Computed properties of Cu2PbSiO6 (R3)

This crystal was modelled from Cu2SnGeO6 (R3; itself made from MnSnO3 by substitution) by replacing Ge by Si, then replacing Sn by Pb.

How was it computed?
The geometry is from PBEsol (VASP, 520 eV cutoff) under symmetry constraints.

Computing times, on virtual CPUs of a shared server
Method | k-points | One run
PBEsol (VASP) | 8×8×8 | 2.8 min on 6 CPUs
One run is the wall time to compute the 10-atom cell from scratch, at fixed geometry with those k-points, plus any analysis of its bands, orbitals and charges, which differs between methods.

The density of states is a broadened average over interpolated bands, and can be 20% or more from the value at the Fermi level itself. PBEsol often misses the gap of magnetic compounds like this one. Bulk Cu2PbSiO6 was computed with parallel spins. At its relaxed geometry under PBEsol, one antiparallel start ends about 50 meV per magnetic atom higher, and no other order was tried.

Where are the atoms?
The crystal is trigonal (R3). Its primitive cell in fractional coordinates:
a, b, c = 5.355, 5.355, 5.355 Å; α, β, γ = 57.86°, 57.86°, 57.86°
O 0.5035 0.0407 0.7234
O 0.0407 0.7234 0.5035
O 0.7234 0.5035 0.0407
O 0.6062 0.9421 0.1984
O 0.1984 0.6062 0.9421
O 0.9421 0.1984 0.6062
Cu 0.3585 0.3585 0.3585
Cu 0.6384 0.6384 0.6384
Si 0.85 0.85 0.85
Pb 0.1389 0.1389 0.1389

What does the calculation predict?
Method | Formation energy (eV/atom) | Spin moment per atom (μB) | Volume per atom (Å³) | Density of states at E_F (states/eV per atom)
PBEsol | −1.204 | 0.20 | 10.32 | 0.51

It has no band gap in PBEsol, and the states at the Fermi level are mainly Cu d and O p. The machine-learned potential MACE-MPA-0 has no result, as it relaxes the crystal to another structure.